Cu3AsSe3 (R3c)

This crystal was derived from Ag3AsSe3 (R3c) by replacing Ag by Cu.

Method
VASP relaxed the cell in r2SCAN, with PBE PAW potentials (Cu, As, Se), a 500 eV cutoff, Gaussian smearing of 0.02 eV. That geometry also served for PBE+U (VASP; U = 4 eV on Cu d). A copy was also relaxed with PBEsol (GPAW) and the machine-learned potential SevenNet-l3i5+D3(BJ).

Computing times, on virtual CPUs of a shared server
Method | k-points | One run
r2SCAN (VASP) | 4×4×4 | not given
r2SCAN (GPAW) | 4×4×4 | 7.5 min on 6 CPUs
PBEsol (GPAW) | 4×4×4 | 2.6 min on 2 CPUs
PBE+U (VASP) | 4×4×4 | not given
SevenNet-l3i5+D3(BJ) | n/a | under 1 s on 1 CPU
One run is the wall time to compute the 14-atom cell from scratch, at fixed geometry with those k-points, plus any analysis of its bands, orbitals and charges, which differs between methods.

Structure
data_Cu3AsSe3
_symmetry_space_group_name_H-M 'R3c'
_symmetry_Int_Tables_number 161
_cell_length_a 10.903
_cell_length_b 10.903
_cell_length_c 7.889
_cell_angle_alpha 90
_cell_angle_beta 90
_cell_angle_gamma 120
loop_
_atom_site_label
_atom_site_fract_x
_atom_site_fract_y
_atom_site_fract_z
As1 0 0 0.4871
Se1 0.2224 0.4361 0.008
Cu1 0.3049 0.0227 0.0909

As has 3 Se at 2.46 Å.

Properties
Band gap (eV): r2SCAN gives 0.50, PBEsol gives 0.23, PBE+U gives 0.67
Formation energy (eV/atom): r2SCAN gives −0.121, PBEsol gives −0.064, SevenNet-l3i5+D3(BJ) gives −0.027
Volume per atom (Å³): r2SCAN gives 19.34, PBEsol gives 18.64, SevenNet-l3i5+D3(BJ) gives 18.74
Harmonic-mean electron mass (m_e): r2SCAN gives 0.350
Harmonic-mean hole mass (m_e): r2SCAN gives 0.85

In r2SCAN the gap is indirect; the valence edge is mainly Cu d and Se p.

Stability
At 0 K, SevenNet-l3i5+D3(BJ) finds a vibration that is very soft or unstable.